Relaxed structures: SnS

In SnS, one Sn atom in 16 was replaced by Be or Re. All runs used one cell of 32 atoms, in which the atoms and the lattice relaxed.

Be substituting for Sn in SnS (Pnma), 1 in 16, relaxed in HSE06:
32
Lattice="-0.0264 0 -9.0795 -0.0132 -7.8215 -4.5397 -11.4099 0 -0.0354" pbc="T T T"
Be -9.201 -6.844 -12.336
Sn -4.36 -6.844 -11.972
S -1.809 -6.844 -11.451
S -9.681 -5.087 -11.415
Sn -7.103 -4.878 -10.745
Sn -1.439 -4.898 -9.731
S -4.011 -4.884 -9.183
S -4.016 -0.978 -9.169
S -7.47 -6.844 -9.035
S -7.516 -2.933 -9.04
Sn -10.071 -6.844 -8.505
Sn -10.078 -2.827 -8.532
Sn -4.377 -6.844 -7.453
Sn -4.344 -2.935 -7.445
S -1.804 -6.844 -6.932
S -1.776 -2.938 -6.905
S -9.668 -0.779 -6.875
S -9.741 -4.825 -6.81
Sn -7.202 -4.882 -6.229
Sn -7.09 -0.988 -6.205
Sn -1.429 -4.904 -5.181
Sn -1.425 -0.968 -5.191
S -4.003 -4.888 -4.629
S -3.997 -0.982 -4.643
S -7.586 -6.844 -4.498
S -7.503 -2.933 -4.5
Sn -10.065 -3.039 -3.992
Sn -4.331 -2.931 -2.906
S -1.763 -2.928 -2.365
S -9.728 -1.041 -2.27
Sn -7.189 -0.984 -1.689
Sn -1.416 -0.962 -0.641

Be substituting for Sn in SnS (Pnma), 1 in 16, relaxed in PBEsol:
32
Lattice="-0.0236 0 -8.5303 -0.0118 -7.8882 -4.2652 -11.1154 0 -0.0306" pbc="T T T"
Be -8.998 -6.902 -11.613
Sn -4.276 -6.902 -11.161
S -1.689 -6.902 -10.823
S -9.509 -5.137 -10.719
Sn -6.88 -4.919 -10.19
Sn -1.351 -4.938 -9.056
Sn -1.364 -0.97 -9.019
S -3.962 -4.93 -8.662
S -3.98 -0.988 -8.666
S -7.231 -6.902 -8.453
S -7.265 -2.965 -8.451
Sn -9.863 -2.868 -8.109
Sn -9.862 -6.902 -8.049
Sn -4.296 -6.902 -6.891
Sn -4.266 -2.965 -6.899
S -1.686 -6.902 -6.534
S -1.669 -2.964 -6.531
S -9.498 -0.78 -6.454
S -9.546 -4.869 -6.348
Sn -6.969 -4.915 -5.954
Sn -6.868 -0.997 -5.925
Sn -1.352 -4.946 -4.754
Sn -1.339 -0.978 -4.791
S -3.968 -4.928 -4.401
S -3.95 -0.986 -4.397
S -7.293 -6.902 -4.196
S -7.253 -2.951 -4.186
Sn -9.851 -3.048 -3.844
Sn -4.254 -2.952 -2.634
S -1.657 -2.952 -2.266
S -9.534 -1.048 -2.082
Sn -6.957 -1.001 -1.689

Be substituting for Sn in SnS (Pnma), 1 in 16, relaxed in r2SCAN:
32
Lattice="-0.0244 0 -9.1928 -0.0122 -7.8101 -4.5964 -11.3794 0 -0.0333" pbc="T T T"
Be -9.191 -6.834 -12.512
Sn -4.349 -6.834 -12.126
S -1.793 -6.834 -11.581
S -9.664 -5.077 -11.577
Sn -7.083 -4.871 -10.871
Sn -1.418 -4.891 -9.86
S -3.996 -4.876 -9.284
S -3.997 -0.977 -9.266
S -7.451 -6.834 -9.157
S -7.496 -2.931 -9.164
Sn -10.054 -6.834 -8.594
Sn -10.062 -2.824 -8.631
Sn -4.366 -6.834 -7.555
Sn -4.331 -2.932 -7.541
S -1.791 -6.834 -7.004
S -1.759 -2.939 -6.972
S -9.652 -0.78 -6.98
S -9.722 -4.82 -6.899
Sn -7.179 -4.875 -6.298
Sn -7.071 -0.987 -6.274
Sn -1.406 -0.967 -5.264
Sn -1.407 -4.905 -5.247
S -3.985 -4.881 -4.669
S -3.984 -0.981 -4.688
S -7.58 -6.834 -4.573
S -7.484 -2.927 -4.567
Sn -10.05 -3.033 -4.034
Sn -4.318 -2.926 -2.945
S -1.747 -2.919 -2.375
S -9.71 -1.037 -2.302
Sn -7.167 -0.983 -1.701
Sn -1.395 -0.953 -0.651

Be substituting for Sn in SnS (Pnma), 1 in 16, relaxed in r2SCAN+rVV10:
32
Lattice="-0.02 0 -8.9584 -0.01 -7.8198 -4.4792 -11.1891 0 -0.0275" pbc="T T T"
Be -9.061 -6.842 -12.21
Sn -4.298 -6.842 -11.785
S -1.733 -6.842 -11.301
S -9.533 -5.083 -11.281
Sn -6.932 -4.878 -10.623
Sn -1.361 -4.898 -9.577
S -3.953 -4.884 -9.054
S -3.955 -0.978 -9.043
S -7.302 -6.842 -8.91
S -7.34 -2.938 -8.914
Sn -9.913 -6.842 -8.393
Sn -9.918 -2.84 -8.441
Sn -4.322 -6.842 -7.323
Sn -4.283 -2.936 -7.316
S -1.732 -6.842 -6.831
S -1.703 -2.945 -6.803
S -9.523 -0.782 -6.802
S -9.577 -4.83 -6.701
Sn -7.02 -4.875 -6.167
Sn -6.922 -0.987 -6.144
Sn -1.352 -4.912 -5.075
Sn -1.351 -0.967 -5.097
S -3.945 -4.887 -4.564
S -3.943 -0.981 -4.575
S -7.411 -6.842 -4.448
S -7.33 -2.927 -4.434
Sn -9.908 -3.025 -3.962
Sn -4.273 -2.929 -2.837
S -1.693 -2.92 -2.324
S -9.567 -1.035 -2.222
Sn -7.01 -0.989 -1.688
Sn -1.342 -0.953 -0.595

Re substituting for Sn in SnS (Pnma), 1 in 16, spin-polarized, relaxed in HSE06:
32
Lattice="-0.0085 0 -8.6409 -0.0043 -7.9778 -4.3205 -11.6413 0 -0.0091" pbc="T T T"
Sn -4.455 -6.981 -11.23
S -9.89 -5.272 -11.038
S -1.87 -6.981 -10.888
Sn -7.375 -5.025 -10.331
Sn -1.446 -4.981 -9.165
Sn -1.556 -0.976 -9.09
S -4.016 -4.972 -8.69
S -4.121 -0.982 -8.701
S -7.707 -3.033 -8.616
S -7.78 -6.981 -8.546
Sn -10.254 -2.572 -8.445
Sn -10.321 -6.981 -7.926
Sn -4.389 -6.981 -7.008
Sn -4.401 -2.994 -6.932
S -9.885 -0.711 -6.717
S -1.83 -6.981 -6.51
S -1.802 -3.015 -6.528
Sn -7.036 -4.978 -5.974
Sn -7.371 -0.958 -6.01
S -9.701 -5.328 -5.907
Sn -1.551 -5.007 -4.769
Sn -1.442 -1.003 -4.845
S -4.117 -5.001 -4.38
S -4.012 -1.011 -4.37
S -7.493 -6.981 -4.324
S -7.703 -2.951 -4.295
Re -9.774 -6.981 -4.111
Sn -10.25 -3.411 -4.124
Sn -4.396 -2.989 -2.612
S -1.798 -2.968 -2.207
Sn -7.031 -1.006 -1.654
S -9.696 -0.655 -1.586

Re substituting for Sn in SnS (Pnma), 1 in 16, spin-polarized, relaxed in PBEsol:
32
Lattice="0.0189 0 -8.0344 0.0094 -7.9282 -4.0172 -11.4879 0 0.0275" pbc="T T T"
S -9.698 -5.273 -10.272
Sn -4.321 -6.937 -10.155
S -1.72 -6.937 -10.07
Sn -7.07 -4.978 -9.817
Sn -1.35 -4.915 -8.168
Sn -1.442 -0.929 -8.16
S -3.969 -4.931 -8.067
S -4.063 -0.975 -8.071
S -7.517 -6.937 -7.96
S -7.617 -3.065 -7.975
Sn -10.166 -6.937 -7.91
Sn -10.189 -2.674 -7.938
S -9.708 -0.673 -6.255
Sn -4.348 -6.937 -6.216
Sn -4.314 -2.965 -6.162
S -1.743 -6.937 -6.053
S -1.656 -2.988 -6.048
Sn -7.032 -4.912 -5.825
Sn -7.079 -0.968 -5.8
S -9.692 -5.271 -5.653
Sn -1.359 -1.031 -4.151
S -4.073 -4.971 -4.054
Sn -1.451 -5.017 -4.143
S -7.494 -6.937 -3.978
S -7.626 -2.881 -3.958
S -3.978 -1.015 -4.049
Re -9.749 -6.937 -3.939
Sn -10.198 -3.272 -3.921
Sn -4.323 -2.981 -2.145
S -1.665 -2.958 -2.031
Sn -7.041 -1.034 -1.807
S -9.701 -0.675 -1.636

Re substituting for Sn in SnS (Pnma), 1 in 16, spin-polarized, relaxed in r2SCAN:
32
Lattice="-0.0028 0 -8.714 -0.0014 -7.9675 -4.357 -11.6213 0 -0.0015" pbc="T T T"
Sn -4.445 -6.972 -11.321
S -9.876 -5.269 -11.158
S -1.849 -6.972 -10.968
Sn -7.349 -5.023 -10.401
Sn -1.425 -4.977 -9.243
Sn -1.54 -0.977 -9.162
S -4.12 -0.977 -8.761
S -4.002 -4.964 -8.748
S -7.678 -3.037 -8.691
S -7.77 -6.972 -8.624
Sn -10.238 -2.582 -8.523
Sn -10.322 -6.972 -7.978
Sn -4.385 -6.972 -7.067
Sn -4.395 -2.992 -6.989
S -9.874 -0.707 -6.801
S -1.783 -3.013 -6.566
S -1.817 -6.972 -6.546
S -9.698 -5.314 -5.957
Sn -6.998 -4.959 -6.013
Sn -7.348 -0.952 -6.044
Sn -1.424 -0.999 -4.886
Sn -1.539 -4.999 -4.805
S -7.478 -6.972 -4.364
S -4.119 -4.998 -4.404
S -4.001 -1.012 -4.391
S -7.676 -2.939 -4.334
Re -9.755 -6.972 -4.153
Sn -10.237 -3.393 -4.166
Sn -4.394 -2.984 -2.632
S -1.781 -2.962 -2.209
Sn -6.997 -1.016 -1.656
S -9.696 -0.662 -1.6

Re substituting for Sn in SnS (Pnma), 1 in 16, spin-polarized, relaxed in r2SCAN+rVV10:
32
Lattice="-0.0099 0 -8.4655 -0.0049 -7.9515 -4.2328 -11.4563 0 -0.0109" pbc="T T T"
Sn -4.387 -6.958 -10.937
S -9.756 -5.256 -10.82
S -1.786 -6.958 -10.657
Sn -7.195 -5.006 -10.168
Sn -1.371 -4.948 -8.919
Sn -1.483 -0.956 -8.848
S -3.961 -4.949 -8.513
S -4.074 -0.973 -8.515
S -7.604 -6.958 -8.387
S -7.576 -3.04 -8.431
Sn -10.136 -2.618 -8.283
Sn -10.191 -6.958 -7.906
Sn -4.349 -6.958 -6.816
Sn -4.35 -2.978 -6.734
S -9.751 -0.707 -6.587
S -1.768 -6.958 -6.377
S -1.726 -3.012 -6.392
S -9.622 -5.283 -5.858
Sn -6.939 -4.954 -5.905
Sn -7.19 -0.958 -5.935
Sn -1.366 -1.015 -4.686
Sn -1.478 -5.007 -4.616
S -4.069 -4.991 -4.282
S -3.956 -1.014 -4.281
S -7.427 -6.958 -4.222
S -7.571 -2.924 -4.198
Re -9.707 -6.958 -4.066
Sn -10.131 -3.345 -4.05
Sn -4.345 -2.985 -2.501
S -1.721 -2.952 -2.159
Sn -6.934 -1.01 -1.673
S -9.617 -0.681 -1.625
